Relaxed structures: MnFe2

Films of MnFe2 with (0001) faces were cut to different thicknesses. Each has the bulk's composition, and bare surfaces. Indices refer to the conventional cell of the ordered crystal (P-3m1). On the cubic axes of the simpler crystal in which Mn and Fe aren't told apart, (0001) is of the type {111}. The in-plane lattice was held at the bulk's, and all atoms relaxed.

The (0001) surface of MnFe2 (P-3m1), 4.8 Å film, spin-polarized, relaxed in PBEsol (VASP):
6
Lattice="3.9415 0 0 -1.9708 3.4134 0 0 0 16.987" pbc="T T F"
Fe 1.971 1.138 6.74
Mn 0 0 7.495
Fe 0 2.276 7.835
Fe 1.971 1.138 9.152
Mn 0 0 9.492
Fe 0 2.276 10.247

The (0001) surface of MnFe2 (P-3m1), 7.1 Å film, spin-polarized, relaxed in PBEsol (VASP) (doubtful):
9
Lattice="3.9415 0 0 -1.9708 3.4134 0 0 0 19.3692" pbc="T T F"
Fe 1.971 1.138 6.694
Mn 0 0 7.543
Fe 0 2.276 7.804
Fe 1.971 1.138 9.045
Mn 0 0 9.685
Fe 0 2.276 10.324
Fe 1.971 1.138 11.565
Mn 0 0 11.826
Fe 0 2.276 12.675

The (0001) surface of MnFe2 (P-3m1), 9.5 Å film, spin-polarized, relaxed in PBEsol (VASP) (doubtful):
12
Lattice="3.9415 0 0 -1.9708 3.4134 0 0 0 21.7514" pbc="T T F"
Fe 1.971 1.138 6.646
Mn 0 0 7.564
Fe 0 2.276 7.766
Fe 1.971 1.138 8.967
Mn 0 0 9.671
Fe 0 2.276 10.412
Fe 1.971 1.138 11.339
Mn 0 0 12.08
Fe 0 2.276 12.785
Fe 1.971 1.138 13.986
Mn 0 0 14.187
Fe 0 2.276 15.105

The (0001) surface of MnFe2 (P-3m1), 11.9 Å film, spin-polarized, relaxed in PBEsol (VASP) (doubtful):
15
Lattice="3.9415 0 0 -1.9708 3.4134 0 0 0 24.1336" pbc="T T F"
Fe 1.971 1.138 6.638
Mn 0 0 7.55
Fe 0 2.276 7.793
Fe 1.971 1.138 8.942
Mn 0 0 9.684
Fe 0 2.276 10.426
Fe 1.971 1.138 11.278
Mn 0 0 12.067
Fe 0 2.276 12.856
Fe 1.971 1.138 13.708
Mn 0 0 14.449
Fe 0 2.276 15.192
Fe 1.971 1.138 16.34
Mn 0 0 16.584
Fe 0 2.276 17.496
